Re3FeCo4 (I4/mmm)

This crystal was modelled from Cr3FeCo4 (I4/mmm) by replacing Cr by Re.

How was it computed?
Structure relaxed by PBEsol in our DFT code. Relaxed separately: the machine-learned potential MACE-MPA-0.

Computing times, on virtual CPUs of a shared AMD EPYC server
Method | k-points | One run
PBEsol (our DFT code) | 9×9×2 | 85 s on 1 CPU
r2SCAN (our DFT code) | 9×9×2 | 69 s on 2 CPUs
MACE-MPA-0 | n/a | under 1 s on 1 CPU
PBEsol+DMFT (w2dynamics) | 10×10×10 | not given
One run is the wall time to compute the 16-atom cell from scratch, at fixed geometry with those k-points, plus any analysis of its bands, orbitals and charges, which differs between methods. DMFT's k-points and times are for primitive cells, which can have fewer atoms, and one run covers its bands and all the iterations of its loop.

The density of states is a broadened average over interpolated bands, and can be 20% or more from the value at the Fermi level itself. Bulk Re3FeCo4 was computed with one antiparallel order, which can lower its symmetry. At its relaxed geometry under PBEsol, the parallel order ends within 15 meV per magnetic atom, so the true order is left open.

Where are the atoms?
The crystal is tetragonal (I4/mmm). Its 16-atom cell in POSCAR format:
Re3FeCo4
1.0
0 -3.6099 0
-3.6099 0 0
0 0 -14.4105
Re Fe Co
6 2 8
Direct
0 0 0
0.5 0.5 0.2467
0 0 0.2533
0.5 0.5 0.5
0 0 0.7467
0.5 0.5 0.7533
0.5 0.5 0
0 0 0.5
0 0.5 0.3794
0.5 0 0.1206
0.5 0 0.3794
0 0.5 0.1206
0.5 0 0.8794
0 0.5 0.6206
0 0.5 0.8794
0.5 0 0.6206

What is known of its stability?
At 0 K, PBEsol finds no imaginary vibration at the zone centre.

What does the calculation predict?
Property | Method and value
Formation energy (eV/atom) | PBEsol gives 0.015, MACE-MPA-0 gives 0.047
Volume per atom (Å³) | PBEsol gives 11.74, MACE-MPA-0 gives 12.09
Bulk modulus (GPa) | PBEsol gives 316, MACE-MPA-0 gives 266
Density of states within 0.4 eV of E_F (states/eV per atom) | PBEsol gives 1.05
Shear modulus (GPa) | PBEsol gives 157, MACE-MPA-0 gives 147
Debye temperature from elasticity (K) | PBEsol gives 473, MACE-MPA-0 gives 458

It has no band gap in PBEsol, and the states at the Fermi level are mainly Co d and Re d. mBEEF in the program VASP has no result, as it failed a test of convergence. r2SCAN-L in the program VASP has no result, as it failed a test of convergence. Dynamical mean-field theory (PBEsol+DMFT in w2dynamics; U = 7.3 eV and J = 0.88 eV on Co d; U = 6.6 eV and J = 0.82 eV on Fe d) describes the paramagnet at 600 K. Such results depend on U and J. The paramagnet is a metal whose quasiparticles are damped, so its mass enhancement is rough. It has a mass enhancement of 1.8 and unscreened d moments of up to 1.1 μB.